Relaxed structures: GdCuInO4

In GdCuInO4, every Cu atom was replaced by Mn or Fe. Each began in the structure of GdCuInO4, and the atoms and the lattice relaxed within its symmetry.

GdMnInO4 (I4mm), held on the lattice of GdCuInO4, spin-polarized, relaxed in PBEsol (VASP):
{"group": "I4mm", "cell": {"a": 3.831, "c": 11.468}, "sites": [["Gd", "2a", 0, 0, 0.6497], ["In", "2a", 0, 0, 0.3419], ["Mn", "2a", 0, 0, 0.9913], ["O", "4b", 0, 0.5, 0.002], ["O", "4b", 0, 0.5, 0.2566]]}
